Relaxed structures from a DFT study of H on O's site in TiO2 (I41/amd)

They can include metastable forms and reference structures, such as a clean host or a free molecule. Learned potentials proposed many of the starting structures, and made any amorphous part.

A periodic cell (HO47Ti24, charge +1), relaxed in r2SCAN:
72
Lattice="0 0 9.58 -7.5551 7.5551 0 -9.4438 -1.8888 4.79" pbc="T T T"
Ti -3.785 2.83 1.189
Ti -7.55 6.51 1.203
O -5.675 2.833 1.603
O -9.424 6.703 1.586
O -7.558 2.789 3.191
O -3.775 2.856 3.177
O -11.315 6.589 3.168
O -7.554 6.619 3.187
Ti -5.646 -0.949 3.59
Ti -9.444 2.845 3.583
Ti -5.667 2.833 3.593
Ti -9.438 6.628 3.585
O -5.644 0.94 3.993
O -1.902 0.947 4.009
O -13.214 4.717 3.996
O -9.433 4.714 3.994
O -5.682 4.72 3.999
O -9.462 0.888 4.063
H -9.433 -0.944 5.584
O -5.635 -0.948 5.572
O -13.223 2.833 5.583
O -9.437 2.845 5.597
O -5.698 2.83 5.581
O -9.447 6.621 5.574
Ti -5.682 0.931 5.972
Ti -9.456 1.045 5.993
Ti -1.925 0.975 5.988
Ti -13.222 4.72 5.98
Ti -5.666 4.711 5.985
Ti -9.452 4.781 5.992
O -11.325 0.865 6.378
O -7.578 0.854 6.377
O -3.789 0.95 6.387
O -11.329 4.717 6.393
O -7.559 4.734 6.409
O -15.122 4.794 6.381
O -9.447 0.934 7.973
O -1.9 0.942 7.982
O -5.682 0.97 7.96
O -13.224 4.697 7.966
O -5.673 4.742 7.983
O -9.439 4.764 7.979
Ti -11.341 0.943 8.378
Ti -7.56 0.924 8.37
Ti -3.796 0.947 8.377
Ti -15.108 4.723 8.378
Ti -11.335 4.721 8.38
Ti -7.554 4.708 8.375
O -7.539 -0.95 8.795
O -11.314 2.831 8.788
O -7.572 2.838 8.786
O -3.785 2.834 8.786
O -11.355 6.611 8.78
O -7.557 6.666 8.858
O -11.334 0.949 10.371
O -7.564 0.933 10.364
O -3.812 0.947 10.361
O -15.115 4.721 10.37
O -11.308 4.726 10.37
O -7.562 4.71 10.387
Ti -7.518 -0.973 10.781
Ti -11.336 2.845 10.775
Ti -7.553 2.771 10.781
Ti -11.318 6.621 10.761
O -9.446 -0.944 11.19
O -5.658 -0.948 11.177
O -13.224 2.834 11.183
O -9.444 2.826 11.198
O -7.542 -0.946 12.771
O -11.326 2.815 12.771
Ti -9.446 -0.943 13.091
Ti -13.222 2.831 13.172

A periodic cell (HO95Ti48, charge +1), relaxed in r2SCAN:
144
Lattice="0 -7.5551 9.58 0 7.5551 9.58 -11.3326 -7.5551 0" pbc="T T T"
O -3.751 -2.826 0.797
Ti -7.553 -4.73 1.195
O -5.666 -4.708 1.602
O -1.872 -0.858 1.593
O -7.562 -4.708 3.179
O -3.779 -4.721 3.187
O -3.769 -0.958 3.179
O 0.001 -0.939 3.187
Ti -9.44 -8.489 3.598
Ti -9.442 -4.727 3.596
Ti -5.668 -4.718 3.591
Ti -5.663 -0.947 3.591
Ti -1.889 -0.939 3.597
O -9.432 -6.607 4.009
O -5.678 -6.61 3.995
O -5.665 -2.833 4.004
O -1.882 -2.833 3.997
O -1.899 0.942 4.01
O -9.448 -8.497 5.583
O -9.449 -4.718 5.582
O -5.671 -4.721 5.58
O -1.894 -4.725 5.582
O -5.664 -0.945 5.58
O -1.886 -0.948 5.583
O -1.886 2.832 5.583
Ti -9.44 -10.384 5.986
Ti -9.443 -6.607 5.992
Ti -5.682 -6.609 5.982
Ti -9.439 -2.83 5.985
Ti -5.667 -2.833 5.992
Ti -1.894 -2.836 5.986
Ti -5.652 0.944 5.982
Ti -1.891 0.941 5.992
O -7.561 -6.61 6.399
O -3.788 -6.61 6.39
O -7.558 -2.834 6.4
O -3.776 -2.832 6.4
O -0.001 -2.845 6.407
O -3.773 0.945 6.399
O -0.001 0.945 6.399
O 0 4.735 6.407
O -9.45 -10.415 7.982
O -9.447 -6.611 7.981
O -5.673 -6.611 7.973
O -1.896 -6.612 7.979
O -1.883 -2.859 7.981
O -9.45 -2.808 7.981
O -5.666 -2.833 7.982
O -5.659 0.944 7.973
O -1.886 0.944 7.981
O -1.883 4.747 7.982
Ti -7.553 -10.393 8.388
Ti -7.556 -6.614 8.391
Ti -3.794 -6.608 8.384
Ti -7.553 -2.834 8.387
Ti -3.78 -2.832 8.387
Ti 0 -2.838 8.374
Ti -7.539 0.942 8.384
Ti -3.777 0.947 8.392
Ti 0 0.944 8.373
Ti 0 4.727 8.374
O -7.559 -8.504 8.793
O -3.783 -8.496 8.789
O -7.559 -4.722 8.793
O -3.783 -4.721 8.789
O 0 -0.958 8.791
O -7.549 -0.945 8.789
O -3.773 -0.945 8.793
O -3.773 2.838 8.793
O 0.001 2.846 8.791
O -0.002 -4.779 8.851
O -11.331 -0.887 8.852
O -11.331 -10.391 10.386
O -7.583 -10.395 10.377
O -7.552 -6.613 10.375
O -3.815 -6.609 10.367
H 0.001 -6.61 10.393
O -7.58 -2.83 10.376
O -3.752 -2.836 10.377
O -7.519 0.942 10.367
O -3.781 0.947 10.376
O 0 0.944 10.368
O -0.001 4.725 10.386
Ti -7.553 -8.504 10.779
Ti -3.779 -8.492 10.775
Ti -7.554 -4.723 10.779
Ti -3.781 -4.724 10.775
Ti -0.003 -4.645 10.792
Ti -11.331 -1.022 10.791
Ti -7.551 -0.942 10.776
Ti -3.778 -0.943 10.779
Ti 0 -0.922 10.786
Ti -3.779 2.837 10.779
Ti 0 2.81 10.786
O -9.46 -12.363 11.173
O -9.447 -8.494 11.187
O -5.666 -8.513 11.182
O -1.875 -4.807 11.173
O -9.448 -4.726 11.187
O -5.667 -4.709 11.183
O -5.666 -0.957 11.183
O -9.458 -0.86 11.174
O -1.885 -0.94 11.187
O -1.885 2.829 11.187
O -7.553 -8.501 12.767
O -7.553 -4.721 12.767
O -3.771 -4.709 12.76
O 0 -4.727 12.766
O -7.561 -0.956 12.76
O -3.779 -0.944 12.767
O 0 -0.935 12.766
O 0.001 2.824 12.766
Ti -9.439 -8.498 13.174
Ti -9.439 -4.718 13.175
Ti -5.665 -4.719 13.172
Ti -1.893 -4.731 13.179
Ti -5.667 -0.947 13.172
Ti -1.892 -0.948 13.175
Ti -1.892 2.832 13.174
O -9.448 -10.388 13.577
O -9.434 -6.608 13.585
O -5.653 -6.611 13.575
O -9.448 -2.828 13.577
O -5.666 -2.833 13.584
O -1.883 -2.838 13.578
O -1.895 0.942 13.585
O -9.44 -8.496 15.162
O -9.44 -4.719 15.162
O -5.665 -4.721 15.16
O -5.671 -0.944 15.16
O -1.894 -0.947 15.162
Ti -9.411 -6.607 15.563
Ti -5.667 -2.833 15.572
Ti -1.894 -2.836 15.567
Ti -1.922 0.941 15.563
O -7.546 -6.61 15.97
O -7.558 -2.831 15.98
O -3.776 -2.835 15.98
O 0 0.945 15.978
O -9.436 -6.609 17.559
O -5.666 -2.833 17.563
Ti -0.001 0.945 17.884
Ti -3.78 -2.828 17.968
O -7.548 -4.725 18.369

A periodic cell (HO47Ti24, charge +1), relaxed in HSE06:
72
Lattice="0 0 9.58 -7.5551 7.5551 0 -9.4438 -1.8888 4.79" pbc="T T T"
Ti -3.786 2.831 1.189
Ti -7.551 6.49 1.205
O -5.677 2.833 1.615
O -9.425 6.683 1.596
O -7.559 2.788 3.178
O -3.772 2.85 3.165
O -11.316 6.589 3.156
O -7.553 6.604 3.175
Ti -5.648 -0.95 3.592
Ti -5.665 2.832 3.592
Ti -9.445 2.852 3.581
Ti -9.439 6.63 3.584
O -5.644 0.94 4.004
O -1.896 0.948 4.015
O -13.211 4.716 4.008
O -9.43 4.716 4.006
O -5.675 4.718 4.009
O -9.452 0.884 4.08
H -9.44 -0.937 5.592
O -5.647 -0.946 5.562
O -13.227 2.834 5.573
O -9.442 2.848 5.582
O -5.696 2.831 5.568
O -9.45 6.619 5.562
Ti -5.68 0.932 5.972
Ti -1.927 0.973 5.984
Ti -9.455 1.065 5.999
Ti -13.22 4.721 5.98
Ti -5.666 4.711 5.983
Ti -9.451 4.782 5.994
O -11.324 0.891 6.391
O -7.579 0.877 6.387
O -3.787 0.952 6.399
O -11.328 4.725 6.405
O -7.559 4.736 6.418
O -15.125 4.778 6.392
O -5.681 0.961 7.947
O -9.446 0.945 7.964
O -1.898 0.942 7.964
O -13.224 4.698 7.954
O -5.673 4.734 7.969
O -9.438 4.759 7.967
Ti -11.34 0.945 8.381
Ti -7.56 0.923 8.37
Ti -3.796 0.947 8.38
Ti -15.107 4.722 8.38
Ti -11.335 4.723 8.38
Ti -7.554 4.7 8.369
O -7.539 -0.95 8.802
O -11.317 2.833 8.8
O -7.565 2.836 8.797
O -3.782 2.835 8.798
O -11.35 6.612 8.793
O -7.55 6.667 8.872
O -11.34 0.947 10.36
O -7.564 0.935 10.353
O -3.808 0.947 10.35
O -15.116 4.723 10.359
O -11.315 4.725 10.359
O -7.564 4.708 10.371
Ti -7.517 -0.973 10.775
Ti -11.337 2.844 10.776
Ti -7.552 2.769 10.781
Ti -11.322 6.62 10.762
O -9.447 -0.941 11.205
O -5.662 -0.946 11.19
O -13.225 2.836 11.196
O -9.444 2.827 11.209
O -7.545 -0.95 12.753
O -11.325 2.814 12.758
Ti -9.446 -0.945 13.089
Ti -13.221 2.832 13.173

A periodic cell (HO47Ti24, net moment 1 μB), relaxed in HSE06:
72
Lattice="0 0 9.58 -7.5551 7.5551 0 -9.4438 -1.8888 4.79" pbc="T T T"
Ti -3.789 2.839 1.189
Ti -7.557 6.497 1.209
O -5.678 2.84 1.615
O -9.424 6.691 1.594
O -7.561 2.789 3.179
O -3.783 2.854 3.163
O -11.319 6.591 3.154
O -7.563 6.61 3.178
Ti -5.647 -0.949 3.591
Ti -5.654 2.835 3.593
Ti -9.44 2.861 3.575
Ti -9.433 6.64 3.586
O -5.645 0.941 4.001
O -1.906 0.948 4.008
O -13.211 4.722 4.006
O -9.433 4.714 4
O -5.686 4.719 4.004
O -9.453 0.886 4.08
H -9.444 -0.943 5.599
O -5.649 -0.948 5.561
O -13.233 2.838 5.571
O -9.44 2.849 5.582
O -5.69 2.831 5.57
O -9.446 6.619 5.559
Ti -5.681 0.949 5.976
Ti -1.935 0.975 5.984
Ti -9.456 1.069 5.996
Ti -13.219 4.736 5.98
Ti -5.678 4.724 5.984
Ti -9.453 4.784 5.995
O -11.331 0.904 6.389
O -7.587 0.885 6.384
O -3.789 0.954 6.396
O -11.336 4.729 6.401
O -7.56 4.741 6.414
O -15.133 4.785 6.393
O -9.458 0.944 7.966
O -1.893 0.943 7.964
O -5.685 0.963 7.95
O -13.235 4.709 7.955
O -5.669 4.739 7.97
O -9.443 4.766 7.968
Ti -7.553 0.928 8.369
Ti -3.795 0.945 8.376
Ti -11.326 0.952 8.385
Ti -15.094 4.723 8.384
Ti -11.326 4.725 8.38
Ti -7.553 4.705 8.369
O -7.553 -0.946 8.801
O -11.326 2.838 8.794
O -7.574 2.844 8.795
O -3.785 2.843 8.795
O -11.358 6.62 8.79
O -7.547 6.679 8.874
O -7.558 0.941 10.356
O -11.328 0.951 10.36
O -3.807 0.955 10.351
O -15.103 4.725 10.36
O -11.308 4.733 10.361
O -7.566 4.714 10.374
Ti -7.532 -0.963 10.77
Ti -11.355 2.847 10.774
Ti -7.561 2.776 10.779
Ti -11.337 6.623 10.761
O -9.437 -0.952 11.2
O -5.656 -0.945 11.188
O -13.217 2.834 11.19
O -9.436 2.827 11.209
O -7.542 -0.942 12.754
O -11.323 2.816 12.758
Ti -9.446 -0.941 13.085
Ti -13.223 2.828 13.171

A periodic cell (HO47Ti24, charge +1), relaxed in DD-RSH-CAM:
72
Lattice="0 0 9.58 -7.5551 7.5551 0 -9.4438 -1.8888 4.79" pbc="T T T"
Ti -3.782 2.832 1.191
Ti -7.55 6.474 1.21
O -5.673 2.828 1.624
O -9.426 6.648 1.608
O -7.561 2.8 3.165
O -3.774 2.838 3.156
O -11.322 6.601 3.151
O -7.556 6.59 3.169
Ti -5.655 -0.948 3.591
Ti -5.666 2.832 3.593
Ti -9.447 2.86 3.571
Ti -9.443 6.63 3.581
O -5.65 0.941 4.016
O -1.89 0.948 4.022
O -13.21 4.719 4.018
O -9.437 4.717 4.012
O -5.667 4.719 4.02
O -9.448 0.887 4.089
H -9.447 -0.943 5.624
O -5.663 -0.947 5.553
O -13.227 2.833 5.561
O -5.687 2.831 5.559
O -9.448 2.853 5.566
O -9.453 6.62 5.55
Ti -5.679 0.934 5.974
Ti -1.927 0.972 5.985
Ti -9.453 1.076 6.001
Ti -13.221 4.719 5.982
Ti -5.663 4.711 5.983
Ti -9.453 4.784 5.991
O -11.321 0.924 6.402
O -7.576 0.911 6.399
O -3.786 0.951 6.407
O -15.124 4.748 6.404
O -11.329 4.732 6.414
O -7.558 4.735 6.422
O -5.678 0.947 7.941
O -13.226 4.709 7.945
O -1.897 0.944 7.952
O -9.446 0.958 7.957
O -9.439 4.748 7.954
O -5.674 4.728 7.957
Ti -11.34 0.948 8.378
Ti -7.558 0.924 8.367
Ti -3.791 0.947 8.38
Ti -15.108 4.72 8.378
Ti -11.338 4.723 8.381
Ti -7.553 4.695 8.363
O -7.547 -0.949 8.81
O -11.326 2.835 8.808
O -7.556 2.836 8.804
O -3.782 2.834 8.808
O -11.343 6.612 8.805
O -7.55 6.668 8.883
O -11.343 0.945 10.346
O -7.559 0.934 10.341
O -3.791 0.946 10.343
O -15.112 4.722 10.346
O -11.323 4.724 10.348
O -7.561 4.7 10.356
Ti -7.516 -0.973 10.777
Ti -11.339 2.843 10.773
Ti -7.548 2.766 10.78
Ti -11.321 6.617 10.765
O -9.446 -0.94 11.221
O -5.661 -0.944 11.197
O -13.223 2.837 11.206
O -9.443 2.826 11.211
O -7.549 -0.952 12.741
O -11.327 2.819 12.745
Ti -9.446 -0.943 13.098
Ti -13.223 2.833 13.173

A periodic cell (HO47Ti24, net moment 1 μB), relaxed in DD-RSH-CAM:
72
Lattice="0 0 9.58 -7.5551 7.5551 0 -9.4438 -1.8888 4.79" pbc="T T T"
Ti -3.786 2.84 1.19
Ti -7.556 6.485 1.212
O -5.675 2.834 1.623
O -9.425 6.657 1.605
O -7.561 2.801 3.168
O -3.783 2.843 3.156
O -11.323 6.604 3.15
O -7.564 6.596 3.171
Ti -5.654 -0.947 3.591
Ti -5.655 2.835 3.593
Ti -9.442 2.867 3.567
Ti -9.436 6.638 3.581
O -5.649 0.942 4.012
O -1.893 0.948 4.014
O -13.209 4.724 4.015
O -9.438 4.715 4.006
O -5.672 4.719 4.014
O -9.447 0.888 4.09
O -9.451 6.618 5.547
H -9.452 -0.939 5.629
O -5.665 -0.948 5.553
O -13.232 2.837 5.56
O -5.682 2.829 5.559
O -9.448 2.853 5.568
Ti -5.679 0.95 5.978
Ti -1.934 0.974 5.985
Ti -9.455 1.079 6.001
Ti -13.222 4.733 5.981
Ti -5.674 4.722 5.984
Ti -9.455 4.787 5.992
O -11.33 0.933 6.399
O -7.585 0.92 6.397
O -3.789 0.954 6.405
O -11.339 4.738 6.41
O -7.56 4.74 6.417
O -15.133 4.758 6.402
O -5.682 0.951 7.944
O -13.237 4.719 7.946
O -1.891 0.944 7.952
O -9.459 0.961 7.959
O -5.668 4.731 7.957
O -9.445 4.753 7.955
Ti -7.551 0.929 8.367
Ti -3.79 0.944 8.377
Ti -11.327 0.955 8.381
Ti -15.096 4.722 8.379
Ti -11.329 4.726 8.381
Ti -7.552 4.698 8.361
O -7.557 -0.947 8.81
O -11.331 2.839 8.803
O -7.564 2.842 8.803
O -3.785 2.843 8.805
O -11.35 6.62 8.802
O -7.549 6.678 8.882
O -7.557 0.94 10.345
O -11.337 0.951 10.345
O -3.794 0.955 10.344
O -15.104 4.724 10.346
O -11.322 4.732 10.35
O -7.565 4.709 10.359
Ti -7.53 -0.964 10.773
Ti -11.356 2.845 10.772
Ti -7.558 2.774 10.778
Ti -11.335 6.62 10.764
O -9.435 -0.948 11.218
O -5.655 -0.943 11.195
O -13.215 2.835 11.202
O -9.435 2.828 11.211
O -7.543 -0.947 12.743
O -11.323 2.819 12.746
Ti -9.445 -0.941 13.095
Ti -13.224 2.829 13.17
